Relaxed structures: RuIn2

One point defect at a time was put into RuIn2: In vacancy; Ru-on-In antisite. The perfect cell has 24 atoms. Its lattice was held, and the atoms relaxed.

RuIn2 (P4/mmm), relaxed in r2SCAN+D3(BJ):
{"group": "P4/mmm", "cell": {"a": 4.531, "c": 3.036}, "sites": [["In", "2e", 0, 0.5, 0.5], ["Ru", "1a", 0, 0, 0]]}

A neutral In vacancy in RuIn2 (P4/mmm), 24-atom cell, relaxed in r2SCAN:
{"group": "Immm", "cell": {"a": 9.111, "b": 9.111, "c": 12.176}, "sites": [["In", "2b", 0, 0.5, 0.5], ["In", "2c", 0, 0, 0.5], ["In", "2d", 0, 0.5, 0], ["In", "4i", 0, 0, 0.2373], ["In", "4j", 0, 0.5, 0.2489], ["In", "8k", 0.25, 0.25, 0.25], ["In", "8n", 0.2338, 0.243, 0], ["Ru", "8m", 0.2422, 0.5, 0.3728], ["Ru", "8m", 0.2491, 0, 0.376]]}

A neutral In vacancy in RuIn2 (P4/mmm), 24-atom cell, relaxed in PBEsol:
{"group": "Immm", "cell": {"a": 9.058, "b": 9.058, "c": 12.11}, "sites": [["In", "2a", 0, 0, 0], ["In", "2c", 0, 0, 0.5], ["In", "2d", 0, 0.5, 0], ["In", "4i", 0, 0, 0.2512], ["In", "4j", 0, 0.5, 0.2626], ["In", "8k", 0.25, 0.25, 0.25], ["In", "8n", 0.233, 0.2568, 0.5], ["Ru", "8m", 0.2425, 0, 0.1269], ["Ru", "8m", 0.249, 0.5, 0.1241]]}

A neutral In vacancy in RuIn2 (P4/mmm), 24-atom cell, relaxed in r2SCAN+D3(BJ):
{"group": "Immm", "cell": {"a": 9.062, "b": 9.062, "c": 12.143}, "sites": [["In", "2b", 0, 0.5, 0.5], ["In", "2c", 0, 0, 0.5], ["In", "2d", 0, 0.5, 0], ["In", "4i", 0, 0, 0.2378], ["In", "4j", 0, 0.5, 0.2493], ["In", "8k", 0.25, 0.25, 0.25], ["In", "8n", 0.2327, 0.2433, 0], ["Ru", "8m", 0.2431, 0.5, 0.3734], ["Ru", "8m", 0.2491, 0, 0.3759]]}

A neutral Ru-on-In antisite in RuIn2 (P4/mmm), 24-atom cell, relaxed in r2SCAN:
{"group": "Immm", "cell": {"a": 9.111, "b": 9.111, "c": 12.176}, "sites": [["In", "2b", 0, 0.5, 0.5], ["In", "2c", 0, 0, 0.5], ["In", "2d", 0, 0.5, 0], ["In", "4i", 0, 0, 0.2399], ["In", "4j", 0, 0.5, 0.2517], ["In", "8k", 0.25, 0.25, 0.25], ["In", "8n", 0.2197, 0.2462, 0], ["Ru", "2a", 0, 0, 0], ["Ru", "8m", 0.2494, 0, 0.3738], ["Ru", "8m", 0.2496, 0, 0.1222]]}

A neutral Ru-on-In antisite in RuIn2 (P4/mmm), 24-atom cell, relaxed in PBEsol:
{"group": "Immm", "cell": {"a": 9.058, "b": 9.058, "c": 12.11}, "sites": [["In", "2a", 0, 0, 0], ["In", "2c", 0, 0, 0.5], ["In", "2d", 0, 0.5, 0], ["In", "4i", 0, 0, 0.2485], ["In", "4j", 0, 0.5, 0.2604], ["In", "8k", 0.25, 0.25, 0.25], ["In", "8n", 0.2182, 0.2537, 0.5], ["Ru", "2b", 0, 0.5, 0.5], ["Ru", "8m", 0.2492, 0.5, 0.1262], ["Ru", "8m", 0.2498, 0.5, 0.3779]]}

A neutral Ru-on-In antisite in RuIn2 (P4/mmm), 24-atom cell, relaxed in r2SCAN+D3(BJ):
{"group": "Immm", "cell": {"a": 9.062, "b": 9.062, "c": 12.143}, "sites": [["In", "2b", 0, 0.5, 0.5], ["In", "2c", 0, 0, 0.5], ["In", "2d", 0, 0.5, 0], ["In", "4i", 0, 0, 0.2402], ["In", "4j", 0, 0.5, 0.2516], ["In", "8k", 0.25, 0.25, 0.25], ["In", "8n", 0.2198, 0.2464, 0], ["Ru", "2a", 0, 0, 0], ["Ru", "8m", 0.2492, 0, 0.3738], ["Ru", "8m", 0.2497, 0, 0.1222]]}
